Relaxed structures: RuRh4Al5

Films of RuRh4Al5 with (110) faces were cut to different thicknesses. Each has the bulk's composition, and bare surfaces. The in-plane lattice was held at the bulk's, and all atoms relaxed.

The (110) surface of RuRh4Al5 (P4/mmm), 4.2 Å film, relaxed in r2SCAN:
20
Lattice="14.8583 0 0 0 4.2153 0 0 0 15.1028" pbc="T T F"
Al 1.489 0 6.538
Al 4.467 0 6.522
Al 7.429 0 6.512
Al 10.391 0 6.522
Al 13.37 0 6.538
Ru 0 2.108 6.51
Rh 2.987 2.108 6.533
Rh 5.952 2.108 6.537
Rh 8.906 2.108 6.537
Rh 11.872 2.108 6.533
Ru 0 0 8.593
Rh 2.987 0 8.57
Rh 5.952 0 8.565
Rh 8.906 0 8.565
Rh 11.872 0 8.57
Al 1.489 2.108 8.564
Al 4.467 2.108 8.581
Al 7.429 2.108 8.591
Al 10.391 2.108 8.581
Al 13.37 2.108 8.564

The (110) surface of RuRh4Al5 (P4/mmm), 4.2 Å film, relaxed in PBEsol:
20
Lattice="14.8383 0 0 0 4.2057 0 0 0 15.1028" pbc="T T F"
Al 1.489 0 6.498
Al 4.456 0 6.499
Al 7.419 0 6.493
Al 10.383 0 6.499
Al 13.349 0 6.498
Ru 0 2.103 6.537
Rh 2.977 2.103 6.548
Rh 11.862 2.103 6.548
Rh 5.941 2.103 6.552
Rh 8.897 2.103 6.552
Ru 0 0 8.566
Rh 2.977 0 8.555
Rh 5.941 0 8.55
Rh 8.897 0 8.55
Rh 11.862 0 8.555
Al 1.489 2.103 8.605
Al 4.456 2.103 8.604
Al 7.419 2.103 8.61
Al 10.383 2.103 8.604
Al 13.349 2.103 8.605

The (110) surface of RuRh4Al5 (P4/mmm), 6.3 Å film, relaxed in r2SCAN:
30
Lattice="14.8583 0 0 0 4.2153 0 0 0 17.2055" pbc="T T F"
Al 1.46 0 6.505
Al 4.455 0 6.479
Al 7.429 0 6.467
Al 10.404 0 6.479
Al 13.398 0 6.505
Ru 0 2.108 6.499
Rh 2.986 2.108 6.582
Rh 5.952 2.108 6.587
Rh 8.907 2.108 6.587
Rh 11.872 2.108 6.582
Ru 0 0 8.603
Rh 2.985 0 8.603
Rh 5.946 0 8.603
Rh 8.913 0 8.603
Rh 11.874 0 8.603
Al 1.436 2.108 8.603
Al 4.451 2.108 8.603
Al 7.429 2.108 8.603
Al 10.407 2.108 8.603
Al 13.423 2.108 8.603
Rh 2.986 2.108 10.624
Rh 5.952 2.108 10.619
Rh 8.907 2.108 10.619
Rh 11.872 2.108 10.624
Al 1.46 0 10.701
Al 4.455 0 10.727
Al 7.429 0 10.739
Al 10.404 0 10.727
Al 13.398 0 10.701
Ru 0 2.108 10.706

The (110) surface of RuRh4Al5 (P4/mmm), 6.3 Å film, relaxed in PBEsol:
30
Lattice="14.8383 0 0 0 4.2057 0 0 0 17.2055" pbc="T T F"
Al 1.466 0 6.498
Al 4.452 0 6.469
Al 7.419 0 6.458
Al 10.387 0 6.469
Al 13.373 0 6.498
Ru 0 2.103 6.521
Rh 2.982 2.103 6.588
Rh 5.944 2.103 6.592
Rh 8.895 2.103 6.592
Rh 11.857 2.103 6.588
Ru 0 0 8.603
Rh 2.985 0 8.603
Rh 5.939 0 8.603
Rh 8.9 0 8.603
Rh 11.853 0 8.603
Al 1.447 2.103 8.603
Al 4.449 2.103 8.603
Al 7.419 2.103 8.603
Al 10.389 2.103 8.603
Al 13.391 2.103 8.603
Rh 2.982 2.103 10.617
Rh 5.944 2.103 10.614
Rh 8.895 2.103 10.614
Rh 11.857 2.103 10.617
Al 1.466 0 10.708
Al 4.452 0 10.737
Al 7.419 0 10.747
Al 10.387 0 10.737
Al 13.373 0 10.708
Ru 0 2.103 10.685

The (110) surface of RuRh4Al5 (P4/mmm), 8.4 Å film, relaxed in r2SCAN:
40
Lattice="14.8583 0 0 0 4.2153 0 0 0 19.3083" pbc="T T F"
Al 1.469 0 6.498
Al 4.455 0 6.477
Al 7.429 0 6.458
Al 10.404 0 6.477
Al 13.39 0 6.498
Ru 0 2.108 6.465
Rh 2.984 2.108 6.577
Rh 5.951 2.108 6.588
Rh 8.907 2.108 6.588
Rh 11.874 2.108 6.577
Ru 0 0 8.615
Rh 2.985 0 8.638
Rh 5.947 0 8.636
Rh 8.912 0 8.636
Rh 11.874 0 8.638
Al 1.428 2.108 8.573
Al 4.448 2.108 8.586
Al 7.429 2.108 8.587
Al 10.41 2.108 8.586
Al 13.43 2.108 8.573
Al 1.428 0 10.735
Al 4.448 0 10.723
Al 7.429 0 10.721
Al 10.41 0 10.723
Al 13.43 0 10.735
Ru 0 2.108 10.694
Rh 2.985 2.108 10.67
Rh 5.947 2.108 10.672
Rh 8.912 2.108 10.672
Rh 11.874 2.108 10.67
Rh 2.984 0 12.731
Rh 5.951 0 12.721
Rh 8.907 0 12.721
Rh 11.874 0 12.731
Ru 0 0 12.843
Al 1.469 2.108 12.81
Al 4.455 2.108 12.832
Al 7.429 2.108 12.85
Al 10.404 2.108 12.832
Al 13.39 2.108 12.81

The (110) surface of RuRh4Al5 (P4/mmm), 8.4 Å film, relaxed in PBEsol:
40
Lattice="14.8383 0 0 0 4.2057 0 0 0 19.3083" pbc="T T F"
Al 7.419 0 6.441
Al 1.475 0 6.483
Al 4.452 0 6.456
Al 10.386 0 6.456
Al 13.363 0 6.483
Ru 0 2.103 6.503
Rh 2.979 2.103 6.591
Rh 5.944 2.103 6.598
Rh 8.895 2.103 6.598
Rh 11.859 2.103 6.591
Ru 0 0 8.615
Rh 2.986 0 8.634
Rh 5.94 0 8.632
Rh 8.898 0 8.632
Rh 11.852 0 8.634
Al 1.442 2.103 8.592
Al 4.447 2.103 8.595
Al 7.419 2.103 8.597
Al 10.391 2.103 8.595
Al 13.396 2.103 8.592
Al 1.442 0 10.716
Al 4.447 0 10.713
Al 7.419 0 10.711
Al 10.391 0 10.713
Al 13.396 0 10.716
Ru 0 2.103 10.693
Rh 2.986 2.103 10.674
Rh 5.94 2.103 10.676
Rh 8.898 2.103 10.676
Rh 11.852 2.103 10.674
Rh 2.979 0 12.717
Rh 5.944 0 12.71
Rh 8.895 0 12.71
Rh 11.859 0 12.717
Ru 0 0 12.806
Al 1.475 2.103 12.825
Al 13.363 2.103 12.825
Al 4.452 2.103 12.852
Al 7.419 2.103 12.867
Al 10.386 2.103 12.852
